FeNi4Zn2Sn (P4/mmm)

FeNi4Zn2Sn was derived from FeIr4Zn2Sn (P4/mmm) by replacing Ir by Ni.

How was it computed?
The geometry is from PBEsol (VASP, 450 eV cutoff) under symmetry constraints. Single-point runs followed with the hybrid HSE06 (our DFT code).

Computing times, on virtual CPUs of a shared AMD EPYC server
Method | k-points | One run
PBEsol (VASP) | 9×9×6 | not given
r2SCAN (our DFT code) | 9×9×6 | 2.2 min on 2 CPUs
HSE06 (our DFT code) | 7×7×5 | 86 s on 8 CPUs
PBEsol+DMFT (w2dynamics) | 10×10×6 | not given
One run is the wall time to compute the 8-atom cell from scratch, at fixed geometry with those k-points, plus any analysis of its bands, orbitals and charges, which differs between methods. DMFT's k-points and times are for primitive cells, which can have fewer atoms, and one run covers its bands and all the iterations of its loop.

The anisotropy is the energy with the spins across an axis, as a mean over such directions, less that with them along it. Here that axis is the crystal's main axis of symmetry. It is the spin-orbit part alone, with no dipolar or shape energy, for a perfectly ordered crystal at 0 K, from the magnetic force theorem on a finer k-mesh than the one listed (in the first method, 16×16×11). In tests on 17 metals, PBEsol gave the measured sign for 16, but came within a factor of two for only 10. HSE06 tends to make a metal's bands too wide and its moments too large, so a GGA is often nearer to measurement. Bulk FeNi4Zn2Sn was computed with parallel spins. At its relaxed geometry under PBEsol, the lower of two antiparallel starts ends about 35 meV per magnetic atom lower, so the moment, gap and stability given are not the ground state's.

Where are the atoms?
The crystal is tetragonal (P4/mmm). Its primitive cell in fractional coordinates:
a, b, c = 3.993, 3.993, 6.168 Å; α, β, γ = 90°, 90°, 90°
Fe 0 0 0
Zn 0 0 0.5
Zn 0.5 0.5 0
Sn 0.5 0.5 0.5
Ni 0 0.5 0.2294
Ni 0 0.5 0.7706
Ni 0.5 0 0.2294
Ni 0.5 0 0.7706

What does the calculation predict?
Property | Method and value
Formation energy (eV/atom) | PBEsol gives −0.138
Spin moment per atom (μB) | PBEsol gives 0.43, HSE06 gives 0.69
Volume per atom (Å³) | PBEsol gives 12.29
Magnetocrystalline anisotropy (positive for an easy axis), in meV/atom | PBEsol gives 0.051

It has no band gap in PBEsol, and the states at the Fermi level are mainly Ni d and Fe d. It has none in HSE06 either. Dynamical mean-field theory (PBEsol+DMFT in w2dynamics; U = 6.6 eV and J = 0.82 eV on Fe d; U = 8.5 eV and J = 0.93 eV on Ni d) describes the paramagnet at 600 K. Such results depend on U and J. The paramagnet is a bad metal, in which d electrons of Fe scatter too strongly to form quasiparticles, so it has no mass enhancement. It has unscreened d moments of up to 2.5 μB.

What is known of its stability?
At 0 K, PBEsol in our DFT code finds no imaginary vibration at the zone centre.